CoNi5In2 (I4/mmm)

CoNi5In2 was modelled from Ni3In (Pm-3m) by replacing 16.7% of the Ni by Co in an ordered pattern.

How was it computed?
PBEsol: plane-wave DFT (our DFT code), gave the structure
HSE06: hybrid DFT (our DFT code), at the PBEsol geometry
SevenNet-0: machine-learned potential, relaxed for itself
r2SCAN: meta-GGA DFT (VASP), at the PBEsol geometry

Computing times, on virtual CPUs of a shared AMD EPYC server
Method | k-points | One run
PBEsol (our DFT code) | 9×9×9 | 68 s on 1 CPU
r2SCAN (VASP) | 9×9×9 | not given
HSE06 (our DFT code) | 7×7×7 | 68 s on 12 CPUs
RPA@PBEsol (VASP) | n/a | not given
SevenNet-0 | n/a | under 1 s on 1 CPU
PBEsol+DMFT (w2dynamics) | 8×8×8 | not given
One run is the wall time to compute the 8-atom cell from scratch, at fixed geometry with those k-points, plus any analysis of its bands, orbitals and charges, which differs between methods. The RPA's time for a cell covers about twenty starts of its program, on the primitive cell and several k-meshes, which count as one run. DMFT's k-points and times are for primitive cells, which can have fewer atoms, and one run covers its bands and all the iterations of its loop.

HSE06 tends to make a metal's bands too wide and its moments too large, so a GGA is often nearer to measurement. The density of states is a broadened average over interpolated bands, and can be 20% or more from the value at the Fermi level itself. Bulk CoNi5In2 was computed with parallel spins. At its relaxed geometry under PBEsol, the lower of two antiparallel starts ends about 70 meV per magnetic atom higher, and no other order was tried.

Where are the atoms?
The crystal is tetragonal (I4/mmm). Its primitive cell in extended XYZ format, in Å:
8
Lattice="3.6733 0 3.6916 0 3.6916 3.6916 -3.6733 0 3.6916" pbc="T T T"
Co 0 1.846 1.846
Ni 0 1.846 5.537
Ni 1.837 0 1.846
Ni -1.837 0 1.846
Ni -1.837 1.846 3.692
Ni 1.837 1.846 3.692
In 0 0 0
In 0 0 3.692

What does the calculation predict?
Property | Method and value
Formation energy (eV/atom) | PBEsol gives −0.001, SevenNet-0 gives −0.014
Spin moment per atom (μB) | PBEsol gives 0.33, HSE06 gives 0.50, r2SCAN gives 0.37
Volume per atom (Å³) | PBEsol gives 12.52, SevenNet-0 gives 13.07
Bulk modulus (GPa) | SevenNet-0 gives 157
Density of states within 0.4 eV of E_F (states/eV per atom) | PBEsol gives 1.16, HSE06 gives 0.35, r2SCAN gives 0.82

It has no band gap in PBEsol, and the states at the Fermi level are mainly Ni d and Co d. It has none in HSE06 either. Dynamical mean-field theory (PBEsol+DMFT in w2dynamics; U = 7.3 eV and J = 0.88 eV on Co d; U = 8.5 eV and J = 0.93 eV on Ni d) describes the paramagnet at 600 K. Such results depend on U and J. The paramagnet is a metal whose quasiparticles are damped, so its mass enhancement is rough. It has a mass enhancement of 2.9 and unscreened d moments of up to 1.2 μB.

What is known of its stability?
At 0 K, SevenNet-0 finds no imaginary vibration in a supercell of 64 atoms. Its PBEsol energy of mixing from Ni3In and Co3In in the Pm-3m structure is +12 meV/atom. The RPA's numerical error is about 5 meV per atom in a crystal with a clear gap and 15 in one without (40 in a magnetic metal), or at times three times that, so it doesn't resolve smaller differences. Its formation energies count from magnetic elements whose own energies can be 0.1 to 0.2 eV per atom off. In RPA@PBEsol (VASP), at the PBEsol geometry and so with some strain energy, this crystal's formation energy from the elements is −0.027 eV/atom, and its energy of mixing from Ni3In and Co3In in the Pm-3m structure is −7.1 meV/atom.